Mg2Rh (I4/mcm)

This crystal was modelled from Mg2Ni (I4/mcm) by replacing Ni by Rh.

Our DFT code relaxed the cell in r2SCAN, with our DFT code's soft PAW datasets, plane waves to 500 eV, Gaussian smearing of 0.1 eV. A copy was also relaxed with PBEsol (our DFT code).

Computing times, on virtual CPUs of a shared AMD EPYC server
Method | k-points | One run
r2SCAN (our DFT code) | 9×9×9 | 46 s on 1 CPU
PBEsol (our DFT code) | 9×9×9 | 18 s on 1 CPU
TPSS (VASP) | 9×9×9 | not given
HSE06 (our DFT code) | 7×7×7 | 56 s on 4 CPUs
N12-SX (VASP) | 8×8×8 | not given
PBEsol+DMFT (w2dynamics) | 10×10×10 | not given
One run is the wall time to compute the 6-atom cell from scratch, at fixed geometry with those k-points, plus any analysis of its bands, orbitals and charges, which differs between methods. N12-SX (VASP) takes its exact exchange from every second k-point along each axis. DMFT's k-points and times are for primitive cells, which can have fewer atoms, and one run covers its bands and all the iterations of its loop.

The plasma energy is the unscreened one, from the bands' slopes on the Fermi surface, which was sampled on a fine grid of its own, and not on the k-mesh. It is not the plasmon's energy, which is shifted by transitions between bands. Among metals that have been measured, Drude fits to optical data mostly come within 10% of such values for simple and noble metals. They are up to about 40% lower for transition metals and their compounds, and lower still for strongly correlated ones. The mean over directions is a root mean square. The resistivity is only the part that phonons cause in a perfect, ordered crystal, by the Boltzmann equation with harmonic phonons and no thermal expansion. In tests, half of 74 compounds measured 1.1 to 2 times r2SCAN's value, or 1.2 to 2.1 times PBEsol's, in part from their defects. A quarter measured more, carbides often several times as much, and a few about a third less than was computed. The mean over directions is the inverse of the mean conductivity, and is near a polycrystal's value.

The crystal is tetragonal (I4/mcm). Its primitive cell in fractional coordinates:
a, b, c = 5.236, 5.236, 5.236 Å; α, β, γ = 108.25°, 108.25°, 111.95°
Mg 0.6918 0.1918 0.8835
Mg 0.3082 0.8082 0.1165
Mg 0.1918 0.3082 0.5
Mg 0.8082 0.6918 0.5
Rh 0.25 0.25 0
Rh 0.75 0.75 0

Formation energy (eV/atom): r2SCAN gives −0.379, PBEsol gives −0.332
Volume per atom (Å³): r2SCAN gives 18.39, PBEsol gives 18.26
Resistivity from phonons at 300 K (mean over directions), in μΩ cm: r2SCAN gives 6.48, PBEsol gives 6.28
Drude plasma energy (mean over directions), in eV: r2SCAN gives 5.88, PBEsol gives 5.72

It has no band gap in r2SCAN. It has none in HSE06 or N12-SX either. Dynamical mean-field theory (PBEsol+DMFT in w2dynamics; U = 4.5 eV and J = 0.67 eV on Rh d) describes the paramagnet at 600 K. Such results depend on U and J. The paramagnet is a Fermi liquid. It has a mass enhancement of 1.0 and no large unscreened d moment.

At 0 K, r2SCAN finds no imaginary vibration in a supercell of 48 atoms, though the machine-learned potential SevenNet-l3i5 finds it unstable, with imaginary vibration at the zone centre (down to 76i cm⁻¹).